Crystal record: ZrHfSi2 (Pm)

This crystal was modelled from ZrTiSi2 (Pm; itself made from TiSi by substitution) by replacing Ti by Hf.

Structure relaxed by PBEsol in the program VASP. Relaxed separately: the machine-learned potential MACE-MPA-0.

Computing times, on virtual CPUs of a shared server
Method | k-points | One run
PBEsol (VASP) | 6×9×3 | not given
rSCAN (GPAW) | 6×9×3 | 14 min on 8 CPUs
MACE-MPA-0 | n/a | under 1 s on 1 CPU
One run is the wall time to compute the 16-atom cell from scratch, at fixed geometry with those k-points, plus any analysis of its bands, orbitals and charges, which differs between methods.

The density of states is a broadened average over interpolated bands, and can be 20% or more from the value at the Fermi level itself.

The crystal is monoclinic (Pm). Its primitive cell in POSCAR format:
ZrHfSi2
1.0
5.2388 0 -0.0044
0 3.7691 0
-0.0112 0 13.7701
Si Hf Zr
8 4 4
Direct
0.8603 0.5 0.2698
0.1393 0 0.2276
0.3618 0 0.4798
0.6393 0.5 0.0203
0.8596 0.5 0.7724
0.1393 0 0.7301
0.361 0 0.9772
0.6393 0.5 0.5228
0.626 0 0.1606
0.3742 0.5 0.8378
0.6255 0 0.6639
0.8734 0 0.9118
0.3744 0.5 0.3377
0.8737 0 0.4119
0.1262 0.5 0.0865
0.1266 0.5 0.5898

At 0 K, MACE-MPA-0 finds no imaginary vibration in a supercell of 64 atoms.

Property | Method and value
Formation energy (eV/atom) | PBEsol gives −0.963, MACE-MPA-0 gives −0.890
Volume per atom (Å³) | PBEsol gives 16.99, MACE-MPA-0 gives 17.30
Bulk modulus (GPa) | MACE-MPA-0 gives 153
Density of states within 0.4 eV of E_F (states/eV per atom) | PBEsol gives 0.29

It has no band gap in PBEsol, and the states at the Fermi level are mainly Zr d and Hf d.